Relaxed structures: MnGaB

Films of MnGaB with (110) faces were cut to different thicknesses. Each has the bulk's composition, and bare surfaces. Indices refer to the conventional cell of the ordered crystal (Cmmm). The in-plane lattice was held at the bulk's, and all atoms relaxed.

The (110) surface of MnGaB (Cmmm), 5.5 Å film, spin-polarized, relaxed in r2SCAN:
12
Lattice="2.8055 0 0 0 8.3206 0 0 0 17.5296" pbc="T T F"
Mn 0 5.231 6.393
B 1.403 3.732 6.759
Ga 1.403 7.254 7.208
Ga 1.403 1.412 7.636
B 1.403 4.972 7.982
Mn 0 3.376 8.236
Mn 0 5.887 9.294
B 1.403 4.291 9.548
Ga 1.403 7.851 9.893
Ga 1.403 2.009 10.322
B 1.403 5.531 10.77
Mn 0 4.033 11.136

The (110) surface of MnGaB (Cmmm), 5.5 Å film, spin-polarized, relaxed in PBEsol:
12
Lattice="2.7875 0 0 0 8.3276 0 0 0 17.5296" pbc="T T F"
Mn 0 5.245 6.506
B 1.394 3.784 6.748
Ga 1.394 7.268 7.126
Ga 1.394 1.401 7.669
B 1.394 5.005 7.995
Mn 0 3.371 8.231
Mn 0 5.9 9.299
B 1.394 4.266 9.535
Ga 1.394 7.87 9.861
Ga 1.394 2.003 10.403
B 1.394 5.487 10.781
Mn 0 4.026 11.023

The (110) surface of MnGaB (Cmmm), 8.3 Å film, spin-polarized, relaxed in r2SCAN:
18
Lattice="2.8055 0 0 0 8.3206 0 0 0 20.2924" pbc="T T F"
Mn 0 5.11 6.331
B 1.403 3.652 6.674
Ga 1.403 7.123 7.133
Ga 1.403 1.28 7.458
B 1.403 4.867 7.916
Mn 0 3.253 8.197
Mn 0 5.832 9.17
B 1.403 4.243 9.531
Ga 1.403 1.965 10.135
Ga 1.403 7.769 10.157
B 1.403 5.492 10.761
Mn 0 3.903 11.122
Mn 0 6.481 12.095
B 1.403 4.868 12.376
Ga 1.403 0.134 12.835
Ga 1.403 2.612 13.16
B 1.403 6.082 13.618
Mn 0 4.624 13.962

The (110) surface of MnGaB (Cmmm), 8.3 Å film, spin-polarized, relaxed in PBEsol:
18
Lattice="2.7875 0 0 0 8.3276 0 0 0 20.2924" pbc="T T F"
Mn 0 5.171 6.495
B 1.394 3.697 6.763
Ga 1.394 7.2 7.168
Ga 1.394 1.338 7.609
B 1.394 4.937 7.984
Mn 0 3.311 8.264
Mn 0 5.84 9.239
B 1.394 4.246 9.55
Ga 1.394 7.783 10.017
Ga 1.394 1.96 10.275
B 1.394 5.497 10.742
Mn 0 3.903 11.053
Mn 0 6.431 12.029
B 1.394 4.806 12.308
Ga 1.394 0.077 12.683
Ga 1.394 2.542 13.125
B 1.394 6.046 13.529
Mn 0 4.572 13.797
